Relaxed structures: HfTa5C6

Shear strain was applied to HfTa5C6 between [010] and [001]. The strain is the decrease of the right angle between them, in hundredths of a radian. Indices refer to the conventional cell of the ordered crystal (C2/m). On the cubic axes of the simpler crystal in which Hf and Ta aren't told apart, [001] is of the type <211> and [010] is of the type <110>. Only the atoms relaxed in the strained cells.

HfTa5C6 (C2/m), +0.75% shear strain between [010] and [001], relaxed in PBE (Quantum ESPRESSO):
{"group": "P-1", "cell": {"a": 3.185, "b": 5.51, "c": 8.411, "alpha": 109.03, "beta": 100.77, "gamma": 90.43}, "sites": [["C", "2i", 0.0846, 0.7471, 0.1692], ["C", "2i", 0.2497, 0.2488, 0.4996], ["C", "2i", 0.4143, 0.7431, 0.8284], ["Hf", "1a", 0, 0, 0], ["Ta", "1e", 0.5, 0.5, 0], ["Ta", "2i", 0.1683, 0.5025, 0.3364], ["Ta", "2i", 0.3327, 0.9994, 0.665]]}

HfTa5C6 (C2/m), +1.5% shear strain between [010] and [001], relaxed in PBE (Quantum ESPRESSO):
{"group": "P-1", "cell": {"a": 3.185, "b": 5.51, "c": 8.407, "alpha": 108.95, "beta": 100.63, "gamma": 90.86}, "sites": [["C", "2i", 0.0846, 0.7471, 0.1692], ["C", "2i", 0.2497, 0.2488, 0.4996], ["C", "2i", 0.4143, 0.7431, 0.8284], ["Hf", "1a", 0, 0, 0], ["Ta", "1e", 0.5, 0.5, 0], ["Ta", "2i", 0.1684, 0.5025, 0.3364], ["Ta", "2i", 0.3328, 0.9994, 0.665]]}

HfTa5C6 (C2/m), +2.25% shear strain between [010] and [001], relaxed in PBE (Quantum ESPRESSO):
{"group": "P-1", "cell": {"a": 3.185, "b": 5.51, "c": 8.403, "alpha": 108.87, "beta": 100.49, "gamma": 91.29}, "sites": [["C", "2i", 0.0846, 0.7471, 0.1692], ["C", "2i", 0.2497, 0.2488, 0.4996], ["C", "2i", 0.4144, 0.7431, 0.8284], ["Hf", "1a", 0, 0, 0], ["Ta", "1e", 0.5, 0.5, 0], ["Ta", "2i", 0.1685, 0.5025, 0.3364], ["Ta", "2i", 0.333, 0.9994, 0.665]]}
